Trigonal Sr3TiMoO8 from first principles

Sr3TiMoO8 was derived from Ba3TiMoO8 (R3m; itself made from Ba3Nb2O8 by substitution) by replacing Ba by Sr.

How was it computed?
The geometry is from PBEsol (GPAW, 800 eV cutoff) under symmetry constraints. Single-point runs followed with the hybrid HSE06 (VASP) and mBJ (VASP). Values from the machine-learned potential PET-MAD-S 1.6 follow a separate relaxation.

Computing times, on virtual CPUs of a shared server
Method | k-points | One run
PBEsol (GPAW) | 6×6×6 | 3.1 min on 8 CPUs
mBJ (VASP) | 6×6×6 | not given
HSE06 (VASP) | 3×3×3 | not given
PET-MAD-S 1.6 | n/a | under 1 s on 1 CPU
One run is the wall time to compute the 13-atom cell from scratch, at fixed geometry with those k-points, plus any analysis of its bands, orbitals and charges, which differs between methods.

A machine-learned potential finds that this structure, once disturbed, distorts and gains at least 13 meV per atom.

Where are the atoms?
The crystal is trigonal, R3m (No. 160, hexagonal axes), with a = 5.746 Å, c = 20.128 Å. Its sites are O 9b (0.1652, 0.3303, 0.1013), 9b (0.5031, 0.0062, 0.2303), 3a (0, 0, 0.3202), 3a (0, 0, 0.6860); Ti 3a (0, 0, 0.5964); Mo 3a (0, 0, 0.4069); Sr 3a (0, 0, 0.9887), 3a (0, 0, 0.8052), 3a (0, 0, 0.2020). Ti has 4 O at 1.80 to 1.81 Å; Mo has 4 O at 1.74 to 1.76 Å.

What does the calculation predict?
Property | Method and value
Band gap (eV) | PBEsol gives 2.71, HSE06 gives 4.07, mBJ gives 3.18
Formation energy (eV/atom) | PBEsol gives −2.815
Volume per atom (Å³) | PBEsol gives 14.76, PET-MAD-S 1.6 gives 15.05

In PBEsol the gap is indirect; the valence edge is mainly O p; the conduction edge is mainly Mo d and O p.

What is known of its stability?
At 0 K, PET-MAD-S 1.6 finds it unstable, with imaginary vibration at the zone centre (down to 140i cm⁻¹).